Relaxed structures: PtNiSi

Films of PtNiSi with (110) faces were cut to different thicknesses. Each has the bulk's composition, and bare surfaces. The in-plane lattice was held at the bulk's, and all atoms relaxed.

PtNiSi (F-43m), relaxed in PBE (GPAW):
{"group": "F-43m", "cell": {"a": 5.552}, "sites": [["Ni", "4c", 0.25, 0.25, 0.25], ["Pt", "4d", 0.25, 0.25, 0.75], ["Si", "4a", 0, 0, 0]]}

The (110) surface of PtNiSi (F-43m), 3.9 Å film, relaxed in PBE (GPAW):
6
Lattice="5.552 0 0 0 3.9259 0 0 0 14.9603" pbc="T T F"
Pt 4.126 0 6.539
Si 2.754 1.963 6.482
Ni 1.448 0 6.626
Ni 4.224 1.963 8.334
Pt 1.35 1.963 8.421
Si 5.53 0 8.478

The (110) surface of PtNiSi (F-43m), 5.9 Å film, relaxed in PBE (GPAW):
9
Lattice="5.552 0 0 0 3.9259 0 0 0 16.9206" pbc="T T F"
Si 2.765 1.963 6.493
Pt 4.117 0 6.562
Ni 1.467 0 6.657
Si 5.528 0 8.46
Pt 1.36 1.963 8.46
Ni 4.174 1.963 8.46
Ni 1.467 0 10.263
Pt 4.117 0 10.358
Si 2.765 1.963 10.427

The (110) surface of PtNiSi (F-43m), 7.8 Å film, relaxed in PBE (GPAW):
12
Lattice="5.552 0 0 0 3.9259 0 0 0 18.8809" pbc="T T F"
Si 2.765 1.963 6.451
Ni 1.467 0 6.631
Pt 4.115 0 6.558
Si 5.54 0 8.449
Pt 1.383 1.963 8.466
Ni 4.162 1.963 8.48
Ni 1.386 0 10.4
Pt 4.159 0 10.415
Si 2.764 1.963 10.432
Pt 1.339 1.963 12.323
Ni 4.243 1.963 12.25
Si 5.541 0 12.43

The (110) surface of PtNiSi (F-43m), 9.8 Å film, relaxed in PBE (GPAW):
15
Lattice="5.552 0 0 0 3.9259 0 0 0 20.8412" pbc="T T F"
Si 2.76 1.963 6.448
Ni 1.469 0 6.641
Pt 4.112 0 6.556
Si 5.541 0 8.437
Pt 1.384 1.963 8.469
Ni 4.168 1.963 8.467
Ni 1.376 0 10.421
Pt 4.17 0 10.421
Si 2.778 1.963 10.421
Si 5.541 0 12.404
Pt 1.384 1.963 12.373
Ni 4.168 1.963 12.374
Ni 1.469 0 14.2
Pt 4.112 0 14.285
Si 2.76 1.963 14.393
